Relaxed structures: SbTaO4

In SbTaO4, every Ta atom was replaced by V or Nb. Each began in the structure of SbTaO4, and the atoms and the lattice relaxed within its symmetry.

SbNbO4 (I-4m2), unstable to distortion according to a learned potential, relaxed in PBEsol:
{"group": "I-4m2", "cell": {"a": 3.978, "c": 11.239}, "sites": [["Nb", "2a", 0, 0, 0], ["O", "4e", 0, 0, 0.177], ["O", "4f", 0, 0.5, 0.5273], ["Sb", "2d", 0, 0.5, 0.75]]}

SbVO4 (I-4m2), held on the lattice of SbTaO4, relaxed in PBEsol:
{"group": "I-4m2", "cell": {"a": 3.964, "c": 11.411}, "sites": [["O", "4e", 0, 0, 0.1678], ["O", "4f", 0, 0.5, 0.5262], ["Sb", "2d", 0, 0.5, 0.75], ["V", "2a", 0, 0, 0]]}
